Relaxed structures: In2GaAlP4

In In2GaAlP4, a fraction x of the P atoms was replaced by Sb. Every composition used one cell of 8 atoms with 4 of these sites, and the atoms and the lattice relaxed.

In2GaAlP4 (I-4), relaxed in r2SCAN+SOC:
{"group": "I-4", "cell": {"a": 5.69, "c": 11.3}, "sites": [["Al", "2a", 0, 0, 0], ["Ga", "2c", 0, 0.5, 0.25], ["In", "2b", 0, 0, 0.5], ["In", "2d", 0, 0.5, 0.75], ["P", "8g", 0.2229, 0.2503, 0.1249]]}

In2GaAlSbP3 (P1), relaxed in PBEsol:
8
Lattice="-2.9155 2.952 5.7984 2.9174 -2.886 5.7662 2.9146 2.8851 -5.7652" pbc="T T T"
P 4.359 1.308 -1.437
Sb 1.294 1.469 1.452
In 3.02 -0.068 2.953
Ga -0.089 3.042 2.992
P -1.456 1.625 4.347
In 0.11 0.122 5.731
Al 2.818 2.836 5.7
P 1.61 1.503 7.242

In2GaAlSb2P2 (P1), relaxed in PBEsol:
8
Lattice="-3.0312 2.972 5.9236 2.9699 -3.0309 5.9224 3.0319 3.0316 -5.9533" pbc="T T T"
P 4.512 1.372 -1.516
In 2.981 2.789 -0.031
P 1.354 1.504 1.474
In 2.785 -0.034 2.945
Ga 0.197 2.97 2.948
Sb -1.511 1.628 4.445
Al 2.953 -2.8 5.924
Sb 1.611 1.461 7.382

In2GaAlSb2P2 (P1), relaxed in r2SCAN+SOC:
8
Lattice="-3.0454 2.9839 5.948 2.9807 -3.0444 5.9459 3.0458 3.0449 -5.9785" pbc="T T T"
P 4.535 1.372 -1.521
In 2.996 2.804 -0.032
P 1.354 1.51 1.476
In 2.796 -0.033 2.956
Ga 0.193 2.983 2.959
Sb -1.518 1.635 4.463
Al 2.965 -2.818 5.947
Sb 1.617 1.47 7.412

In2GaAlSb3P (P1), relaxed in PBEsol:
8
Lattice="-3.0805 3.1073 6.1306 3.0816 -3.0526 6.1035 3.0818 3.0539 -6.103" pbc="T T T"
Sb 4.616 1.385 -1.528
Sb 1.402 1.561 1.53
In 3.197 -0.082 2.99
Ga -0.103 3.215 2.982
Sb -1.544 1.709 4.593
In 0.125 0.131 6.175
Al 2.969 2.977 6.239
P 1.67 1.566 7.661

In2GaAlSb4 (I-4), relaxed in r2SCAN+SOC:
{"group": "I-4", "cell": {"a": 6.358, "c": 12.658}, "sites": [["Al", "2a", 0, 0, 0], ["Ga", "2c", 0, 0.5, 0.25], ["In", "2b", 0, 0, 0.5], ["In", "2d", 0, 0.5, 0.75], ["Sb", "8g", 0.2282, 0.2511, 0.1253]]}
